Relaxed structures: NiNbO4

Films of NiNbO4 with (001) faces were cut to different thicknesses. Each has the bulk's composition, and bare surfaces. Indices refer to the conventional cell of the ordered crystal (C2/m). The in-plane lattice was held at the bulk's, and all atoms relaxed.

The (001) surface of NiNbO4 (C2/m), 6.1 Å film, spin-polarized, relaxed in r2SCAN:
12
Lattice="3.931 0 0 -1.9655 5.9356 0 0 0 17.4744" pbc="T T F"
O 0 1.854 6.42
O 1.966 4.077 6.469
Ni 0 3.692 6.713
O 0 5.584 6.699
Nb 0 0.126 7.076
O 0 3.551 8.638
O 0 0.232 8.837
Nb 0 3.657 10.398
Ni 0 0.091 10.761
O 1.966 4.135 10.776
O 0 5.642 11.006
O 0 1.929 11.054

The (001) surface of NiNbO4 (C2/m), 6.1 Å film, spin-polarized, relaxed in PBEsol:
12
Lattice="3.9104 0 0 -1.9552 5.9408 0 0 0 17.4744" pbc="T T F"
O 0 1.857 6.452
O 1.955 4.072 6.462
Ni 0 3.693 6.728
O 0 5.59 6.695
Nb 0 0.123 7.079
O 0 3.576 8.631
O 0 0.211 8.844
Nb 0 3.664 10.396
Ni 0 0.093 10.747
O 1.955 4.138 10.78
O 0 1.929 11.022
O 0 5.655 11.012

The (001) surface of NiNbO4 (C2/m), 18.4 Å film, spin-polarized, relaxed in r2SCAN:
36
Lattice="3.931 0 0 -1.9655 5.9356 0 0 0 29.717" pbc="T T F"
O 0 1.787 6.315
O 1.966 4.079 6.381
Ni 0 3.676 6.591
O 0 5.588 6.662
Nb 0 0.101 7.02
O 0 3.503 8.517
O 0 0.246 8.816
Nb 0 3.653 10.266
O 1.966 4.115 10.496
Ni 0 0.06 10.653
O 0 5.69 10.823
O 0 1.882 10.914
O 0 3.763 12.593
O 1.966 5.895 12.552
Ni 0 5.604 12.835
O 1.966 1.558 12.997
Nb 0 2.008 13.203
O 0 5.425 14.741
O 0 2.142 14.976
Nb 0 5.558 16.514
O 0 0.073 16.72
Ni 0 1.962 16.882
O 0 3.803 17.124
O 1.966 1.672 17.165
O 0 5.685 18.803
O 0 1.877 18.894
Ni 1.966 1.571 19.064
O 1.966 3.452 19.221
Nb 0 3.914 19.451
O 1.966 1.384 20.901
O 0 4.063 21.2
Nb 1.966 1.529 22.697
O 0 1.978 23.055
Ni 0 3.89 23.126
O 1.966 3.487 23.336
O 0 5.78 23.402

The (001) surface of NiNbO4 (C2/m), 18.4 Å film, spin-polarized, relaxed in PBEsol (doubtful):
36
Lattice="3.9104 0 0 -1.9552 5.9408 0 0 0 29.717" pbc="T T F"
O 0 1.831 6.448
O 1.955 4.099 6.464
Ni 0 3.703 6.707
O 0 5.612 6.742
Nb 0 0.123 7.105
O 0 3.554 8.608
O 0 0.238 8.898
Nb 0 3.678 10.363
O 1.955 4.135 10.587
Ni 0 0.071 10.725
O 0 1.901 10.985
O 0 5.745 10.986
O 1.955 5.891 12.621
O 0 3.796 12.67
Ni 0 5.629 12.875
O 1.955 1.573 13.017
Nb 0 2.018 13.223
O 0 5.493 14.706
O 0 2.08 15.011
Nb 0 5.555 16.494
O 0 0.06 16.7
Ni 0 1.944 16.842
O 0 3.777 17.047
O 1.955 1.682 17.096
O 0 1.828 18.731
O 0 5.672 18.732
Ni 1.955 1.561 18.992
O 1.955 3.438 19.13
Nb 0 3.895 19.354
O 1.955 1.394 20.819
O 0 4.019 21.109
Nb 1.955 1.51 22.612
O 0 1.961 22.975
Ni 0 3.87 23.01
O 1.955 3.474 23.253
O 0 5.742 23.269
